Triclinic BeZnGe2P2As2 from first principles

BeZnGe2P2As2 was built from BeGePAs (Cc) by replacing 50% of the Be by Zn in an ordered pattern.

How was it computed?
Our DFT code relaxed the cell in HSE06, with our DFT code's soft PAW datasets, plane waves to 420 eV, Gaussian smearing of 0.02 eV. A copy was also relaxed with r2SCAN (our DFT code) and the hybrid HSEsol+SOC (our DFT code).

Computing times, on virtual CPUs of a shared AMD EPYC server
Method | k-points | One run
HSE06 (our DFT code) | 6×6×5 | 3.5 min on 4 CPUs
r2SCAN (our DFT code) | 6×6×5 | 2.5 min on 1 CPU
TPSS (VASP) | 6×6×5 | not given
MS-PBEl (VASP) | 6×6×5 | not given
HSEsol+SOC (our DFT code) | 3×3×3 | 4.6 min on 4 CPUs
One run is the wall time to compute the 8-atom cell from scratch, at fixed geometry with those k-points, plus any analysis of its bands, orbitals and charges, which differs between methods. Semilocal runs correct the energies, forces and stresses of HSEsol+SOC (our DFT code) for a coarse k-mesh, and a single run's time leaves them out.

The formation energy's elemental references include orthorhombic P. HSEsol is HSE06's screened hybrid on PBEsol in place of PBE.

Where are the atoms?
{"space_group": "P1 (No. 1)", "abc_angstrom": [5.427, 5.428, 6.619], "angles": [113.94, 114.19, 90.01], "sites": [["Zn", "1a", 0.8656, 0.1346, 0.9999], ["Be", "1a", 0.1335, 0.8662, 0.5], ["P", "1a", 0.7731, 0.5288, 0.2619], ["P", "1a", 0.4882, 0.7604, 0.7381], ["Ge", "1a", 0.6331, 0.3934, 0.5], ["Ge", "1a", 0.3936, 0.6338, 0], ["As", "1a", 0.0176, 0.2387, 0.7392], ["As", "1a", 0.2502, 0.9992, 0.2608]]}

What does the calculation predict?
Property | HSE06 | r2SCAN | HSEsol+SOC
Band gap (eV) | 1.60 | 1.16 | 1.45
Formation energy (eV/atom) | −0.266 | −0.266 | n/a
Volume per atom (Å³) | 19.91 | 19.84 | 19.44
Bulk modulus (GPa) | n/a | n/a | 85

In HSE06 the gap is indirect. LDA in the program GPAW disagrees on the band gap, giving 0.73 eV.

What is known of its stability?
At 0 K, HSE06 finds no imaginary vibration at the zone centre. Its HSE06 energy of mixing from BeGePAs and ZnGePAs in the Cc structure is +12 meV/atom.